Computed properties of MgCd4ZnSeS5 (Pm)

MgCd4ZnSeS5 was derived from MgCd4ZnSe6 (Pm; itself made from CdSe by substitution) by replacing 83.3% of the Se by S in an ordered pattern.

We optimised the atoms and lattice with plane-wave LDA in VASP, keeping the symmetry. We then ran the hybrid HSE06@PBE (GPAW) on the result. For comparison we relaxed it with the machine-learned potential MACE-MPA-0.

Computing times, on virtual CPUs of a shared server
Method | k-points | One run
LDA (VASP) | 4×6×3 | not given
HSE06@PBE (GPAW) | 2×4×2 | 4.1 min on 4 CPUs
MACE-MPA-0 | n/a | under 1 s on 1 CPU
One run is the wall time to compute the 12-atom cell from scratch, at fixed geometry with those k-points, plus any analysis of its bands, orbitals and charges, which differs between methods.

The formation energy's elemental references include the S8 molecule.

Method | Band gap (eV) | Formation energy (eV/atom) | Volume per atom (Å³) | Bulk modulus (GPa)
LDA | 1.25 | −0.800 | 23.25 | n/a
HSE06@PBE | 2.43 | n/a | n/a | n/a
MACE-MPA-0 | n/a | −0.775 | 25.32 | 51

In LDA the gap is direct; the valence edge is mainly S p; the conduction edge is mainly S s and Cd s.

At 0 K, MACE-MPA-0 finds no imaginary vibration in a supercell of 24 atoms. Its LDA energy of mixing from MgCd4ZnSe6 and MgCd4ZnS6 in the Pm structure is +12 meV/atom.

The crystal is monoclinic, Pm (No. 6), with a = 6.981 Å, b = 4.025 Å, c = 9.930 Å, β = 90.1°. Its sites are Mg 1b (0.172, 1/2, 0.668); Zn 1a (0.000, 0, 0.008); S 1a (0.316, 0, 0.081), 1a (0.667, 0, 0.412), 1b (0.849, 1/2, 0.074), 1b (0.165, 1/2, 0.425), 1b (0.495, 1/2, 0.749); Se 1a (0.006, 0, 0.764); Cd 1a (0.328, 0, 0.332), 1a (0.665, 0, 0.663), 1b (0.500, 1/2, 0), 1b (0.837, 1/2, 0.325).